Relaxed structures: SnO

In SnO, every O atom was replaced by S or Se. Each began in the structure of SnO, and the atoms and the lattice relaxed within its symmetry.

SnSe (I4/mmm), relaxed in rev-vdW-DF2 (VASP):
{"group": "I4/mmm", "cell": {"a": 4.248, "c": 6.035}, "sites": [["Se", "2a", 0, 0, 0], ["Sn", "2b", 0, 0, 0.5]]}
